Trigonal ScGe3S6H3 from first principles

This crystal was derived from ScC3O6H3 (R3m; itself made from YC3O6H3 by substitution) by replacing C by Ge, then replacing O by S.

The geometry is from r2SCAN (VASP, 520 eV cutoff) under symmetry constraints. Single-point runs followed with the hybrid HSEsol (VASP). Values from PBEsol (GPAW) follow a separate relaxation.

Computing times, on virtual CPUs of a shared Intel Xeon server
Method | k-points | One run
r2SCAN (VASP) | 5×5×5 | not given
r2SCAN (GPAW) | 5×5×5 | 40 min on 8 CPUs
PBEsol (GPAW) | 5×5×5 | 8.5 min on 4 CPUs
TPSS (VASP) | 5×5×5 | not given
HSEsol (VASP) | 3×3×3 | not given
One run is the wall time to compute the 13-atom cell from scratch, at fixed geometry with those k-points, plus any analysis of its bands, orbitals and charges, which differs between methods.

A machine-learned potential finds that this structure, once disturbed, distorts and gains at least 221 meV per atom. The formation energy's elemental references include the S8 molecule.

Property | Method and value
Band gap (eV) | r2SCAN gives 1.49, HSEsol gives 2.06, PBEsol gives 0.84
Formation energy (eV/atom) | r2SCAN gives −0.275, PBEsol gives −0.225
Volume per atom (Å³) | r2SCAN gives 25.04, PBEsol gives 22.08
Harmonic-mean electron mass (m_e) | r2SCAN gives 0.695, PBEsol gives 0.593

In r2SCAN the gap is nearly direct; the valence edge is mainly S p; the conduction edge is mainly Sc d and Ge p.

At 0 K, the machine-learned potential MACE-MPA-0 finds it unstable, with imaginary vibration at the zone centre (down to 207i cm⁻¹).

data_ScGe3S6H3
_symmetry_space_group_name_H-M 'R3m'
_symmetry_Int_Tables_number 160
_cell_length_a 13.745
_cell_length_b 13.745
_cell_length_c 5.968
_cell_angle_alpha 90
_cell_angle_beta 90
_cell_angle_gamma 120
loop_
_atom_site_label
_atom_site_fract_x
_atom_site_fract_y
_atom_site_fract_z
H1 0.2341 0.117 0.3177
Ge1 0.0033 0.5016 0.1484
S1 0.0842 0.1685 0.6458
S2 0.1996 0.0998 0.1029
Sc1 0 0 0.901